Relaxed structures: InAl2Sb3

Films of InAl2Sb3 with (100) faces were cut to different thicknesses. Each has the bulk's composition, and bare surfaces. Indices refer to the conventional cell of the ordered crystal (C2). On the cubic axes of the simpler crystal in which Al and In aren't told apart, (100) is of the type {110}. The in-plane lattice was held at the bulk's, and all atoms relaxed.

InAl2Sb3 (C2), relaxed in HSE06 (VASP):
{"group": "C2", "cell": {"a": 14.052, "b": 6.29, "c": 8.897, "beta": 108.37}, "sites": [["Al", "4c", 0.0014, 0.0001, 0.257], ["Al", "4c", 0.165, 0.5011, 0.5791], ["In", "4c", 0.1663, 0.4993, 0.0865], ["Sb", "2a", 0, 0.2237, 0], ["Sb", "2b", 0, 0.2548, 0.5], ["Sb", "4c", 0.1592, 0.7472, 0.8199], ["Sb", "4c", 0.1678, 0.7631, 0.3437]]}

InAl2Sb3 (C2), relaxed in PBEsol (VASP):
{"group": "C2", "cell": {"a": 14.034, "b": 6.274, "c": 8.89, "beta": 108.4}, "sites": [["Al", "4c", 0.0012, 0.0004, 0.2568], ["Al", "4c", 0.1651, 0.5011, 0.5792], ["In", "4c", 0.1663, 0.4992, 0.0867], ["Sb", "2a", 0, 0.2243, 0], ["Sb", "2b", 0, 0.2548, 0.5], ["Sb", "4c", 0.1594, 0.7469, 0.8206], ["Sb", "4c", 0.1678, 0.7629, 0.3434]]}

InAl2Sb3 (C2), relaxed in r2SCAN (VASP):
{"group": "C2", "cell": {"a": 14.077, "b": 6.299, "c": 8.919, "beta": 108.37}, "sites": [["Al", "4c", 0.0013, 0.0002, 0.2569], ["Al", "4c", 0.165, 0.5013, 0.5791], ["In", "4c", 0.1664, 0.4991, 0.0868], ["Sb", "2a", 0, 0.2234, 0], ["Sb", "2b", 0, 0.2548, 0.5], ["Sb", "4c", 0.159, 0.7469, 0.82], ["Sb", "4c", 0.1679, 0.7634, 0.3439]]}

The (100) surface of InAl2Sb3 (C2), 6.7 Å film, relaxed in HSE06 (VASP):
12
Lattice="6.29 0 0 0 8.8972 0 0 0 17.4686" pbc="T T F"
Sb 1.648 0.115 6.293
Sb 1.648 4.347 6.293
In 0.216 6.68 6.934
Al 0.258 2.231 7.029
Al 2.834 0.062 8.734
Sb 4.492 2.231 8.734
Al 2.834 4.401 8.734
Sb 4.315 6.68 8.734
Al 0.258 2.231 10.439
In 0.216 6.68 10.535
Sb 1.648 0.115 11.176
Sb 1.648 4.347 11.176

The (100) surface of InAl2Sb3 (C2), 6.7 Å film, relaxed in PBEsol (VASP):
12
Lattice="6.2744 0 0 0 8.8899 0 0 0 17.4686" pbc="T T F"
Sb 1.652 0.11 6.28
Sb 1.652 4.349 6.28
In 0.23 6.674 6.965
Al 0.273 2.229 7.063
Al 2.794 0.06 8.734
Sb 4.459 2.229 8.734
Al 2.794 4.399 8.734
Sb 4.295 6.674 8.734
Al 0.273 2.229 10.406
In 0.23 6.674 10.504
Sb 1.652 0.11 11.188
Sb 1.652 4.349 11.188

The (100) surface of InAl2Sb3 (C2), 6.7 Å film, relaxed in r2SCAN (VASP):
12
Lattice="6.299 0 0 0 8.9192 0 0 0 17.4686" pbc="T T F"
Sb 1.65 0.112 6.287
Sb 1.65 4.362 6.287
In 0.216 6.696 6.934
Al 0.26 2.237 7.019
Al 2.838 0.062 8.734
Sb 4.502 2.237 8.734
Al 2.838 4.411 8.734
Sb 4.317 6.696 8.734
Al 0.26 2.237 10.45
In 0.216 6.696 10.534
Sb 1.65 0.112 11.182
Sb 1.65 4.362 11.182

The (100) surface of InAl2Sb3 (C2), 13.3 Å film, relaxed in HSE06 (VASP):
24
Lattice="6.29 0 0 0 8.8972 0 0 0 24.127" pbc="T T F"
Sb 1.697 0.121 6.285
Sb 1.706 4.341 6.262
Al 0.383 2.237 7.142
In 0.353 6.674 7.05
Al 3.01 0.07 8.619
Al 3.006 4.391 8.607
Sb 4.419 6.681 8.743
Sb 4.619 2.227 8.814
Sb 1.468 4.371 10.818
Sb 1.559 0.097 10.893
Al 6.196 2.207 11.006
In 6.179 6.71 10.977
Al 3.051 0.038 13.121
In 3.034 4.433 13.15
Sb 4.704 2.148 13.234
Sb 4.613 6.771 13.309
Sb 1.474 0.018 15.313
Sb 1.274 4.461 15.384
Al 6.155 2.175 15.508
Al 6.151 6.752 15.52
Al 3.528 0.008 16.985
In 3.498 4.468 17.077
Sb 4.842 2.124 17.842
Sb 4.851 6.802 17.865

The (100) surface of InAl2Sb3 (C2), 13.3 Å film, relaxed in PBEsol (VASP):
24
Lattice="6.2744 0 0 0 8.8899 0 0 0 24.127" pbc="T T F"
Sb 1.693 0.117 6.278
Sb 1.706 4.349 6.258
In 0.369 6.672 7.099
Al 0.406 2.24 7.181
Al 2.994 0.073 8.615
Al 2.992 4.389 8.607
Sb 4.601 2.229 8.826
Sb 4.401 6.678 8.76
Sb 1.46 4.372 10.817
Sb 1.55 0.097 10.885
Al 6.175 2.207 11.015
In 6.162 6.706 10.983
Al 3.037 0.036 13.112
In 3.025 4.427 13.144
Sb 4.687 2.146 13.242
Sb 4.598 6.762 13.31
Sb 1.464 0.015 15.301
Sb 1.264 4.455 15.367
Al 6.131 2.17 15.512
Al 6.13 6.744 15.52
Al 3.544 0.003 16.946
In 3.506 4.461 17.028
Sb 4.83 2.126 17.849
Sb 4.843 6.784 17.869

The (100) surface of InAl2Sb3 (C2), 13.3 Å film, relaxed in r2SCAN (VASP):
24
Lattice="6.299 0 0 0 8.9192 0 0 0 24.127" pbc="T T F"
Sb 1.702 0.119 6.276
Sb 1.709 4.357 6.251
In 0.354 6.693 7.046
Al 0.385 2.244 7.121
Al 3.014 0.071 8.618
Al 3.011 4.402 8.603
Sb 4.421 6.698 8.737
Sb 4.629 2.233 8.801
Sb 1.468 4.384 10.815
Sb 1.561 0.098 10.895
Al 6.205 2.214 11.001
In 6.185 6.728 10.974
Al 3.056 0.037 13.126
Sb 4.711 2.152 13.232
In 3.036 4.442 13.153
Sb 4.618 6.786 13.311
Sb 1.479 0.018 15.326
Sb 1.272 4.471 15.39
Al 6.163 2.18 15.509
Al 6.161 6.768 15.524
Al 3.535 0.007 17.006
In 3.503 4.477 17.081
Sb 4.852 2.131 17.851
Sb 4.858 6.813 17.876

The (100) surface of InAl2Sb3 (C2), 20.0 Å film, relaxed in HSE06 (VASP):
36
Lattice="6.29 0 0 0 8.8972 0 0 0 30.7854" pbc="T T F"
Sb 1.738 0.12 6.297
Sb 1.74 4.341 6.253
In 0.383 6.673 7.035
Al 0.413 2.238 7.126
Al 3.04 0.067 8.638
Al 3.032 4.391 8.605
Sb 4.45 6.679 8.725
Sb 4.649 2.227 8.792
Sb 1.506 4.371 10.823
Sb 1.597 0.094 10.921
Al 6.236 2.206 10.97
In 6.213 6.708 10.951
Al 3.079 0.041 13.171
Sb 4.73 2.146 13.182
In 3.071 4.427 13.165
Sb 4.628 6.77 13.268
Sb 1.545 0.014 15.393
Al 6.231 2.179 15.388
Sb 1.344 4.462 15.393
Al 6.231 6.746 15.397
Sb 4.628 2.155 17.517
In 3.071 4.498 17.621
Sb 4.73 6.779 17.604
Al 3.079 8.884 17.615
In 6.213 2.217 19.834
Al 6.236 6.719 19.815
Sb 1.597 8.831 19.864
Sb 1.506 4.554 19.962
Sb 4.649 6.698 21.993
Sb 4.45 2.246 22.06
Al 3.04 8.858 22.147
Al 3.032 4.534 22.18
Al 0.413 6.687 23.659
In 0.383 2.252 23.751
Sb 1.74 4.584 24.532
Sb 1.738 8.805 24.489

The (100) surface of InAl2Sb3 (C2), 20.0 Å film, relaxed in PBEsol (VASP):
36
Lattice="6.2744 0 0 0 8.8899 0 0 0 30.7854" pbc="T T F"
Sb 1.737 0.117 6.3
Sb 1.741 4.35 6.255
In 0.402 6.671 7.092
Al 0.437 2.242 7.169
Al 3.024 0.072 8.646
Al 3.017 4.389 8.612
Sb 4.43 6.676 8.744
Sb 4.63 2.229 8.807
Sb 1.5 4.373 10.831
Sb 1.588 0.095 10.927
Al 6.216 2.208 10.981
In 6.197 6.704 10.956
Al 3.069 0.041 13.171
Sb 4.714 2.147 13.19
In 3.061 4.423 13.166
Sb 4.614 6.761 13.268
Sb 1.542 0.014 15.393
Al 6.218 2.179 15.392
Sb 1.345 4.459 15.393
Al 6.218 6.739 15.393
Sb 4.614 2.157 17.517
In 3.061 4.494 17.619
Sb 4.714 6.77 17.595
Al 3.069 8.877 17.614
In 6.197 2.213 19.829
Al 6.216 6.709 19.804
Sb 1.588 8.823 19.858
Sb 1.5 4.545 19.955
Sb 4.43 2.241 22.042
Sb 4.63 6.688 21.979
Al 3.024 8.846 22.139
Al 3.017 4.529 22.173
Al 0.437 6.676 23.616
In 0.402 2.247 23.693
Sb 1.741 4.568 24.53
Sb 1.737 8.801 24.486

The (100) surface of InAl2Sb3 (C2), 20.0 Å film, relaxed in r2SCAN (VASP):
36
Lattice="6.299 0 0 0 8.9192 0 0 0 30.7854" pbc="T T F"
Sb 1.744 4.357 6.234
Sb 1.743 0.118 6.279
In 0.386 6.691 7.025
Al 0.416 2.244 7.097
Al 3.045 0.068 8.627
Al 3.038 4.402 8.592
Sb 4.453 6.696 8.713
Sb 4.659 2.233 8.772
Sb 1.507 4.383 10.813
Sb 1.599 0.095 10.915
In 6.221 6.725 10.943
Al 6.244 2.213 10.96
Al 3.083 0.041 13.168
Sb 4.737 2.152 13.175
In 3.073 4.439 13.16
Sb 4.634 6.787 13.267
Sb 1.546 0.014 15.393
Al 6.24 2.186 15.386
Sb 1.344 4.473 15.393
Al 6.24 6.761 15.399
Sb 4.634 2.16 17.518
In 3.073 4.508 17.626
Sb 4.737 6.795 17.61
Al 3.083 8.906 17.618
In 6.221 2.221 19.843
Al 6.244 6.734 19.826
Sb 1.599 8.852 19.871
Sb 1.507 4.564 19.972
Sb 4.659 6.714 22.014
Sb 4.453 2.251 22.073
Al 3.038 4.545 22.193
Al 3.045 8.878 22.158
Al 0.416 6.703 23.688
In 0.386 2.256 23.761
Sb 1.743 8.829 24.507
Sb 1.744 4.59 24.551
